Relaxed structures: NaLiZnS2

Biaxial strain was applied to NaLiZnS2 in the (0001) plane. Positive strain is tensile. Indices refer to the conventional cell of the ordered crystal (P3m1). The atoms and the rest of the lattice relaxed, so that the only stress is the imposed one.

NaLiZnS2 (P3m1), relaxed in rSCAN (GPAW):
{"group": "P3m1", "cell": {"a": 3.941, "c": 6.749}, "sites": [["Li", "1a", 0, 0, 0.3318], ["Na", "1b", "1/3", "2/3", 0.0007], ["S", "1a", 0, 0, 0.7112], ["S", "1c", "2/3", "1/3", 0.2481], ["Zn", "1c", "2/3", "1/3", 0.5896]]}

NaLiZnS2 (P3m1), relaxed in BLYP+D3 (SIESTA):
{"group": "P3m1", "cell": {"a": 3.967, "c": 6.669}, "sites": [["Li", "1a", 0, 0, 0.323], ["Na", "1b", "1/3", "2/3", 0.0049], ["S", "1a", 0, 0, 0.7195], ["S", "1c", "2/3", "1/3", 0.2413], ["Zn", "1c", "2/3", "1/3", 0.5926]]}

NaLiZnS2 (P3m1), -0.75% biaxial strain in the (0001) plane, relaxed in HSE06 (our DFT code):
{"group": "P3m1", "cell": {"a": 3.928, "c": 6.828}, "sites": [["Li", "1a", 0, 0, 0.3317], ["Na", "1b", "1/3", "2/3", 0.003], ["S", "1a", 0, 0, 0.7098], ["S", "1c", "2/3", "1/3", 0.2485], ["Zn", "1c", "2/3", "1/3", 0.5883]]}

NaLiZnS2 (P3m1), -0.75% biaxial strain in the (0001) plane, relaxed in PBEsol (our DFT code):
{"group": "P3m1", "cell": {"a": 3.889, "c": 6.77}, "sites": [["Li", "1a", 0, 0, 0.3349], ["Na", "1b", "1/3", "2/3", 0.001], ["S", "1a", 0, 0, 0.7105], ["S", "1c", "2/3", "1/3", 0.2476], ["Zn", "1c", "2/3", "1/3", 0.5873]]}

NaLiZnS2 (P3m1), -0.75% biaxial strain in the (0001) plane, relaxed in r2SCAN (our DFT code):
{"group": "P3m1", "cell": {"a": 3.914, "c": 6.781}, "sites": [["Li", "1a", 0, 0, 0.333], ["Na", "1b", "1/3", "2/3", 0.0007], ["S", "1a", 0, 0, 0.7113], ["S", "1c", "2/3", "1/3", 0.248], ["Zn", "1c", "2/3", "1/3", 0.5883]]}

NaLiZnS2 (P3m1), -0.75% biaxial strain in the (0001) plane, relaxed in rSCAN (GPAW):
{"group": "P3m1", "cell": {"a": 3.912, "c": 6.778}, "sites": [["Li", "1a", 0, 0, 0.3326], ["Na", "1b", "1/3", "2/3", 0.0005], ["S", "1a", 0, 0, 0.7112], ["S", "1c", "2/3", "1/3", 0.2483], ["Zn", "1c", "2/3", "1/3", 0.5886]]}

NaLiZnS2 (P3m1), -0.75% biaxial strain in the (0001) plane, relaxed in BLYP+D3 (SIESTA):
{"group": "P3m1", "cell": {"a": 3.937, "c": 6.702}, "sites": [["Li", "1a", 0, 0, 0.3238], ["Na", "1b", "1/3", "2/3", 0.0043], ["S", "1a", 0, 0, 0.7199], ["S", "1c", "2/3", "1/3", 0.2419], ["Zn", "1c", "2/3", "1/3", 0.5915]]}

NaLiZnS2 (P3m1), +0.75% biaxial strain in the (0001) plane, relaxed in HSE06 (our DFT code):
{"group": "P3m1", "cell": {"a": 3.987, "c": 6.77}, "sites": [["Li", "1a", 0, 0, 0.3305], ["Na", "1b", "1/3", "2/3", 0.0036], ["S", "1a", 0, 0, 0.7093], ["S", "1c", "2/3", "1/3", 0.2479], ["Zn", "1c", "2/3", "1/3", 0.59]]}

NaLiZnS2 (P3m1), +0.75% biaxial strain in the (0001) plane, relaxed in PBEsol (our DFT code):
{"group": "P3m1", "cell": {"a": 3.948, "c": 6.709}, "sites": [["Li", "1a", 0, 0, 0.3332], ["Na", "1b", "1/3", "2/3", 0.0013], ["S", "1a", 0, 0, 0.7104], ["S", "1c", "2/3", "1/3", 0.247], ["Zn", "1c", "2/3", "1/3", 0.5894]]}

NaLiZnS2 (P3m1), +0.75% biaxial strain in the (0001) plane, relaxed in r2SCAN (our DFT code):
{"group": "P3m1", "cell": {"a": 3.973, "c": 6.723}, "sites": [["Li", "1a", 0, 0, 0.3315], ["Na", "1b", "1/3", "2/3", 0.001], ["S", "1a", 0, 0, 0.7112], ["S", "1c", "2/3", "1/3", 0.2474], ["Zn", "1c", "2/3", "1/3", 0.5902]]}

NaLiZnS2 (P3m1), +0.75% biaxial strain in the (0001) plane, relaxed in rSCAN (GPAW):
{"group": "P3m1", "cell": {"a": 3.971, "c": 6.719}, "sites": [["Li", "1a", 0, 0, 0.331], ["Na", "1b", "1/3", "2/3", 0.0009], ["S", "1a", 0, 0, 0.7111], ["S", "1c", "2/3", "1/3", 0.2478], ["Zn", "1c", "2/3", "1/3", 0.5905]]}

NaLiZnS2 (P3m1), +0.75% biaxial strain in the (0001) plane, relaxed in BLYP+D3 (SIESTA):
{"group": "P3m1", "cell": {"a": 3.996, "c": 6.638}, "sites": [["Li", "1a", 0, 0, 0.3224], ["Na", "1b", "1/3", "2/3", 0.0056], ["S", "1a", 0, 0, 0.7191], ["S", "1c", "2/3", "1/3", 0.2407], ["Zn", "1c", "2/3", "1/3", 0.5936]]}

NaLiZnS2 (P3m1), +1.5% biaxial strain in the (0001) plane, relaxed in HSE06 (our DFT code):
{"group": "P3m1", "cell": {"a": 4.017, "c": 6.74}, "sites": [["Li", "1a", 0, 0, 0.33], ["Na", "1b", "1/3", "2/3", 0.0039], ["S", "1a", 0, 0, 0.7091], ["S", "1c", "2/3", "1/3", 0.2475], ["Zn", "1c", "2/3", "1/3", 0.5908]]}

NaLiZnS2 (P3m1), +1.5% biaxial strain in the (0001) plane, relaxed in PBEsol (our DFT code):
{"group": "P3m1", "cell": {"a": 3.977, "c": 6.677}, "sites": [["Li", "1a", 0, 0, 0.3324], ["Na", "1b", "1/3", "2/3", 0.0014], ["S", "1a", 0, 0, 0.7104], ["S", "1c", "2/3", "1/3", 0.2467], ["Zn", "1c", "2/3", "1/3", 0.5904]]}

NaLiZnS2 (P3m1), +1.5% biaxial strain in the (0001) plane, relaxed in r2SCAN (our DFT code):
{"group": "P3m1", "cell": {"a": 4.003, "c": 6.693}, "sites": [["Li", "1a", 0, 0, 0.3308], ["Na", "1b", "1/3", "2/3", 0.0012], ["S", "1a", 0, 0, 0.7111], ["S", "1c", "2/3", "1/3", 0.2471], ["Zn", "1c", "2/3", "1/3", 0.591]]}

NaLiZnS2 (P3m1), +1.5% biaxial strain in the (0001) plane, relaxed in rSCAN (GPAW):
{"group": "P3m1", "cell": {"a": 4.0, "c": 6.69}, "sites": [["Li", "1a", 0, 0, 0.3303], ["Na", "1b", "1/3", "2/3", 0.001], ["S", "1a", 0, 0, 0.7112], ["S", "1c", "2/3", "1/3", 0.2474], ["Zn", "1c", "2/3", "1/3", 0.5914]]}

NaLiZnS2 (P3m1), +1.5% biaxial strain in the (0001) plane, relaxed in BLYP+D3 (SIESTA):
{"group": "P3m1", "cell": {"a": 4.026, "c": 6.607}, "sites": [["Li", "1a", 0, 0, 0.3208], ["Na", "1b", "1/3", "2/3", 0.0064], ["S", "1a", 0, 0, 0.7189], ["S", "1c", "2/3", "1/3", 0.2403], ["Zn", "1c", "2/3", "1/3", 0.5949]]}

NaLiZnS2 (P3m1), +1.5% biaxial strain in the (0001) plane, other dimensions held, relaxed in HSE06 (our DFT code):
{"group": "P3m1", "cell": {"a": 4.017, "c": 6.799}, "sites": [["Li", "1a", 0, 0, 0.3307], ["Na", "1b", "1/3", "2/3", 0.0047], ["S", "1a", 0, 0, 0.7076], ["S", "1c", "2/3", "1/3", 0.2486], ["Zn", "1c", "2/3", "1/3", 0.5897]]}

NaLiZnS2 (P3m1), +1.5% biaxial strain in the (0001) plane, other dimensions held, relaxed in PBEsol (our DFT code):
{"group": "P3m1", "cell": {"a": 3.977, "c": 6.739}, "sites": [["Li", "1a", 0, 0, 0.3332], ["Na", "1b", "1/3", "2/3", 0.0022], ["S", "1a", 0, 0, 0.7088], ["S", "1c", "2/3", "1/3", 0.2479], ["Zn", "1c", "2/3", "1/3", 0.5892]]}

NaLiZnS2 (P3m1), +1.5% biaxial strain in the (0001) plane, other dimensions held, relaxed in r2SCAN (our DFT code):
{"group": "P3m1", "cell": {"a": 4.003, "c": 6.753}, "sites": [["Li", "1a", 0, 0, 0.3315], ["Na", "1b", "1/3", "2/3", 0.0019], ["S", "1a", 0, 0, 0.7096], ["S", "1c", "2/3", "1/3", 0.2483], ["Zn", "1c", "2/3", "1/3", 0.5899]]}

NaLiZnS2 (P3m1), +1.5% biaxial strain in the (0001) plane, other dimensions held, relaxed in rSCAN (GPAW):
{"group": "P3m1", "cell": {"a": 4.0, "c": 6.747}, "sites": [["Li", "1a", 0, 0, 0.331], ["Na", "1b", "1/3", "2/3", 0.0017], ["S", "1a", 0, 0, 0.7097], ["S", "1c", "2/3", "1/3", 0.2486], ["Zn", "1c", "2/3", "1/3", 0.5903]]}

NaLiZnS2 (P3m1), +1.5% biaxial strain in the (0001) plane, other dimensions held, relaxed in BLYP+D3 (SIESTA):
{"group": "P3m1", "cell": {"a": 4.026, "c": 6.667}, "sites": [["Li", "1a", 0, 0, 0.321], ["Na", "1b", "1/3", "2/3", 0.0062], ["S", "1a", 0, 0, 0.7179], ["S", "1c", "2/3", "1/3", 0.2418], ["Zn", "1c", "2/3", "1/3", 0.5944]]}
